Relaxed structures: Co3AuSn2

The outermost plane of Sn on both faces of a (10-10) film of Co3AuSn2 was replaced by Si, In or Bi. The film has 18 atoms in its cell. They relaxed, at the in-plane lattice that an earlier step gave it.

A (10-10) film of Co3AuSn2, about 11 Å thick (on the ordered crystal's own axes), spin-polarized, relaxed in PBEsol:
18
Lattice="4.3058 0 0 0 5.3443 0 0 0 22.9424" pbc="T T F"
Sn 0 0.97 6.417
Co 0 3.73 6.681
Au 2.153 2.536 7.534
Co 2.153 5.156 7.769
Co 0 1.611 8.973
Sn 0 4.287 9.059
Sn 2.153 1.011 10.166
Co 2.153 3.7 10.297
Co 0 0 11.471
Au 0 2.672 11.471
Co 2.153 1.644 12.645
Sn 2.153 4.333 12.776
Sn 0 1.057 13.883
Co 0 3.733 13.969
Co 2.153 0.188 15.174
Au 2.153 2.808 15.409
Co 0 1.615 16.262
Sn 0 4.374 16.525

A (10-10) film of Co3AuSn2, about 11 Å thick (on the ordered crystal's own axes), spin-polarized, relaxed in r2SCAN (doubtful):
18
Lattice="4.3058 0 0 0 5.3443 0 0 0 22.9424" pbc="T T F"
Sn 0 1.018 6.243
Co 0 3.744 6.536
Au 2.153 2.497 7.42
Co 2.153 5.14 7.638
Co 0 1.726 8.895
Sn 0 4.385 8.997
Sn 2.153 1.032 10.175
Co 2.153 3.72 10.211
Co 0 0 11.471
Au 0 2.672 11.471
Co 2.153 1.624 12.732
Sn 2.153 4.312 12.767
Sn 0 0.959 13.946
Co 0 3.618 14.047
Co 2.153 0.204 15.305
Au 2.153 2.848 15.522
Co 0 1.6 16.407
Sn 0 4.327 16.699

A (10-10) film of Co3AuSn2, about 11 Å thick (on the ordered crystal's own axes), with Si for the outermost Sn, spin-polarized, relaxed in PBEsol:
18
Lattice="4.3058 0 0 0 5.3443 0 0 0 23.1074" pbc="T T F"
Co 0 3.99 6.763
Si 0 0.87 6.952
Au 2.153 2.577 7.391
Co 2.153 5.264 7.779
Co 0 1.66 9.01
Sn 0 4.287 9.163
Sn 2.153 1.045 10.229
Co 2.153 3.734 10.379
Co 0 0 11.554
Au 0 2.672 11.554
Co 2.153 1.61 12.728
Sn 2.153 4.299 12.878
Sn 0 1.058 13.944
Co 0 3.684 14.097
Co 2.153 0.08 15.328
Au 2.153 2.767 15.716
Si 0 4.475 16.155
Co 0 1.354 16.344

A (10-10) film of Co3AuSn2, about 11 Å thick (on the ordered crystal's own axes), with In for the outermost Sn, spin-polarized, relaxed in PBEsol:
18
Lattice="4.3058 0 0 0 5.3443 0 0 0 23.1074" pbc="T T F"
In 0 0.923 6.504
Co 0 3.685 6.806
Au 2.153 2.448 7.575
Co 2.153 5.071 7.818
Co 0 1.672 9.085
Sn 0 4.326 9.153
Sn 2.153 1.002 10.251
Co 2.153 3.678 10.349
Co 0 0 11.554
Au 0 2.672 11.554
Co 2.153 1.666 12.759
Sn 2.153 4.342 12.856
Sn 0 1.018 13.955
Co 0 3.672 14.022
Co 2.153 0.273 15.29
Au 2.153 2.896 15.533
Co 0 1.659 16.301
In 0 4.421 16.603

A (10-10) film of Co3AuSn2, about 11 Å thick (on the ordered crystal's own axes), with Bi for the outermost Sn, spin-polarized, relaxed in PBEsol:
18
Lattice="4.3058 0 0 0 5.3443 0 0 0 23.1074" pbc="T T F"
Bi 0 0.884 6.365
Co 0 3.642 6.825
Au 2.153 2.593 7.704
Co 2.153 5.2 7.892
Co 0 1.552 8.967
Sn 0 4.271 9.172
Sn 2.153 1.029 10.244
Co 2.153 3.725 10.411
Co 0 0 11.554
Au 0 2.672 11.554
Co 2.153 1.619 12.696
Sn 2.153 4.316 12.864
Sn 0 1.073 13.936
Co 0 3.793 14.14
Co 2.153 0.144 15.215
Au 2.153 2.751 15.403
Co 0 1.702 16.283
Bi 0 4.46 16.743

A (10-10) film of Co3AuSn2, about 11 Å thick (on the ordered crystal's own axes), with Bi for the outermost Sn, spin-polarized, relaxed in r2SCAN (doubtful):
18
Lattice="4.3058 0 0 0 5.3443 0 0 0 23.1074" pbc="T T F"
Bi 0 1.106 6.022
Co 0 3.868 6.702
Au 2.153 2.597 7.476
Co 2.153 5.225 7.632
Co 0 1.691 8.782
Sn 0 4.373 9.136
Sn 2.153 1.083 10.256
Co 2.153 3.76 10.291
Co 0 0 11.554
Au 0 2.672 11.554
Co 2.153 1.584 12.816
Sn 2.153 4.261 12.852
Sn 0 0.972 13.971
Co 0 3.654 14.326
Co 2.153 0.12 15.475
Au 2.153 2.747 15.632
Co 0 1.476 16.405
Bi 0 4.239 17.086
